Crystal record: K3Cr2F9 (P63/mmc)

The starting structure is that of Cs3Al2F9 (P63/mmc), with Al replaced by Cr, and Cs replaced by K.

Method
VASP relaxed the atoms and the lattice in PBE+U, with PBE PAW potentials (F, K_sv, Cr_pv), a 520 eV cutoff, Gaussian smearing of 0.05 eV, U = 3.7 eV on Cr d and 5×5×2 k-points along the computed cell's own vectors. r2SCAN was run once at that geometry, with no U, from the same starting spins. Its potential for Cr has the 3p shell in the core. The spins are collinear and spin–orbit coupling is left out, so no moment has an orbital part. An atom's moment is the part within a sphere round it, so the atoms' moments needn't add up to the cell's. In a test, such moments on V to Ni lay typically 0.2 to 0.4 μB from measured ordered moments. In a test, a search of spin orders like the one below ended with antiparallel spins for three in four known antiferromagnets, and with parallel ones for seven in eight ferromagnets.

Computing times, on virtual CPUs of a shared server
Method | k-points | Work | Runs | Total CPU time
PBE+U (VASP) | 5×5×2 | 1 cell of 28 atoms, relaxed | 6 | 4.2 h
r2SCAN (VASP) | 5×5×2 | 1 cell of 28 atoms, fixed geometry | 1 | 90 min
A total includes any relaxation, mostly from another method's geometry, and further runs for band edges, spin states, other properties or references, whose cells and meshes can differ.

The PBE+U formation energy is against the pure elements, each relaxed by the same method but with no U on Cr. It includes the fitted corrections of Wang et al. (2021) that the Materials Project uses: −0.462 eV for each F and −1.999 eV for each Cr. In a test on known compounds, such values lay typically 0.05 eV per atom from measured enthalpies, and over 0.18 in one case of ten. It doesn't show whether the crystal is stable against other compounds.

Structure
The crystal is hexagonal (P63/mmc). Its 28-atom cell in fractional coordinates:
a, b, c = 5.909, 5.909, 14.807 Å; α, β, γ = 90°, 90°, 120°
F 0.145 0.2899 0.25
F 0.855 0.145 0.75
F 0.7101 0.855 0.25
F 0.855 0.7101 0.75
F 0.145 0.855 0.25
F 0.2899 0.145 0.75
F 0.3206 0.1603 0.0922
F 0.1603 0.3206 0.5922
F 0.8397 0.1603 0.0922
F 0.6794 0.8397 0.5922
F 0.8397 0.6794 0.0922
F 0.1603 0.8397 0.5922
F 0.8397 0.6794 0.4078
F 0.6794 0.8397 0.9078
F 0.8397 0.1603 0.4078
F 0.1603 0.3206 0.9078
F 0.3206 0.1603 0.4078
F 0.1603 0.8397 0.9078
K 0.3333 0.6667 0.75
K 0.6667 0.3333 0.25
K 0.3333 0.6667 0.449
K 0.6667 0.3333 0.949
K 0.3333 0.6667 0.051
K 0.6667 0.3333 0.551
Cr 0 0 0.1558
Cr 0 0 0.6558
Cr 0 0 0.3442
Cr 0 0 0.8442

Spin moments in μB, in the same order of atoms:
PBE+U: 0.00 0.00 0.00 0.00 0.00 0.00 0.01 0.01 0.01 0.01 0.01 0.01 −0.01 −0.01 −0.01 −0.01 −0.01 −0.01 0.00 0.00 0.00 0.00 0.00 0.00 2.89 2.89 −2.89 −2.89
r2SCAN: 0.00 0.00 0.00 0.00 0.00 0.00 0.02 0.02 0.02 0.02 0.02 0.02 −0.02 −0.02 −0.02 −0.02 −0.02 −0.02 0.00 0.00 0.00 0.00 0.00 0.00 2.84 2.84 −2.84 −2.84

Results
Property | Method and value
Net spin moment of the 28-atom cell | PBE+U gives 0.00 μB, r2SCAN gives 0.00 μB
Formation energy | PBE+U gives −3.090 eV/atom
Volume | PBE+U gives 15.99 Å³ per atom

In PBE+U the state given has antiparallel spins that cancel, and a gap at the computed k-points. Its spins started with sizes of 4 μB on Cr. The crystal was first relaxed from a start with parallel spins, and two other patterns of signs were then tried at that geometry. The lower lay 6 meV per atom of Cr below the first state, so it was relaxed in its turn and is the one given. The first had parallel spins, with a net moment of 12.00 μB for this cell. So small a difference leaves the true order open. The relaxation kept the symmetry of the atoms and their starting spins. Any distortions of under 0.02 Å were then averaged out.